Relaxed structures: InGaNAs

In InGaNAs, one As atom in 8 (4-fold site) was replaced by P or Sn. All runs used one cell of 32 atoms, in which the atoms and the lattice relaxed.

InGaNAs (P3m1), relaxed in PBEsol (VASP):
{"group": "P3m1", "cell": {"a": 3.749, "c": 12.428}, "sites": [["As", "1a", 0, 0, 0.5569], ["As", "1c", "2/3", "1/3", 0.8286], ["Ga", "1a", 0, 0, 0.2422], ["Ga", "1a", 0, 0, 0.7525], ["In", "1c", "2/3", "1/3", 0.0431], ["In", "1c", "2/3", "1/3", 0.4514], ["N", "1a", 0, 0, 0.0875], ["N", "1c", "2/3", "1/3", 0.2778]]}

InGaNAs (P3m1), relaxed in LAK (VASP):
{"group": "P3m1", "cell": {"a": 3.837, "c": 12.549}, "sites": [["As", "1a", 0, 0, 0.4442], ["As", "1c", "2/3", "1/3", 0.1733], ["Ga", "1a", 0, 0, 0.2473], ["Ga", "1a", 0, 0, 0.7585], ["In", "1c", "2/3", "1/3", 0.5459], ["In", "1c", "2/3", "1/3", 0.9574], ["N", "1a", 0, 0, 0.9127], ["N", "1c", "2/3", "1/3", 0.7206]]}

P substituting for As (4-fold site) in InGaNAs (P3m1), 1 in 8, relaxed in PBEsol (VASP):
{"group": "P3m1", "cell": {"a": 7.484, "c": 12.38}, "sites": [["As", "1b", "1/3", "2/3", 0.1695], ["As", "3d", 0.0013, 0.5007, 0.4421], ["As", "3d", 0.3281, 0.164, 0.1735], ["Ga", "1a", 0, 0, 0.2588], ["Ga", "1a", 0, 0, 0.7571], ["Ga", "3d", 0, 0.5, 0.2464], ["Ga", "3d", 0.5013, 0.0026, 0.7571], ["In", "1b", "1/3", "2/3", 0.5496], ["In", "1b", "1/3", "2/3", 0.9548], ["In", "3d", 0.3298, 0.1649, 0.5456], ["In", "3d", 0.3325, 0.1663, 0.9583], ["N", "1a", 0, 0, 0.9121], ["N", "1b", "1/3", "2/3", 0.7234], ["N", "3d", 0.3334, 0.1667, 0.7202], ["N", "3d", 0.5008, 0.0017, 0.9124], ["P", "1a", 0, 0, 0.448]]}

Sn substituting for As (4-fold site) in InGaNAs (P3m1), 1 in 8, relaxed in PBEsol (VASP):
{"group": "P3m1", "cell": {"a": 7.444, "c": 12.69}, "sites": [["As", "1b", "1/3", "2/3", 0.1749], ["As", "3d", 0.3459, 0.1729, 0.1653], ["As", "3d", 0.504, 0.0081, 0.4449], ["Ga", "1a", 0, 0, 0.2196], ["Ga", "1a", 0, 0, 0.7621], ["Ga", "3d", 0.0061, 0.503, 0.76], ["Ga", "3d", 0.5002, 0.0004, 0.2503], ["In", "1b", "1/3", "2/3", 0.5459], ["In", "1b", "1/3", "2/3", 0.9628], ["In", "3d", 0.3281, 0.1641, 0.559], ["In", "3d", 0.336, 0.168, 0.9549], ["N", "1a", 0, 0, 0.9143], ["N", "1b", "1/3", "2/3", 0.7177], ["N", "3d", 0.0042, 0.5021, 0.9118], ["N", "3d", 0.3338, 0.1669, 0.7277], ["Sn", "1a", 0, 0, 0.4218]]}

Sn substituting for As (4-fold site) in InGaNAs (P3m1), 1 in 8, relaxed in LAK (VASP):
{"group": "P3m1", "cell": {"a": 7.627, "c": 12.818}, "sites": [["As", "1b", "1/3", "2/3", 0.1762], ["As", "3d", 0.3428, 0.1714, 0.1666], ["As", "3d", 0.5027, 0.0054, 0.4457], ["Ga", "1a", 0, 0, 0.2223], ["Ga", "1a", 0, 0, 0.7618], ["Ga", "3d", 0.005, 0.5025, 0.7608], ["Ga", "3d", 0.5005, 0.0009, 0.2485], ["In", "1b", "1/3", "2/3", 0.5454], ["In", "1b", "1/3", "2/3", 0.9626], ["In", "3d", 0.3333, 0.1666, 0.5576], ["In", "3d", 0.3364, 0.1682, 0.954], ["N", "1a", 0, 0, 0.9133], ["N", "1b", "1/3", "2/3", 0.7175], ["N", "3d", 0.0041, 0.5021, 0.9119], ["N", "3d", 0.335, 0.1675, 0.7267], ["Sn", "1a", 0, 0, 0.4257]]}
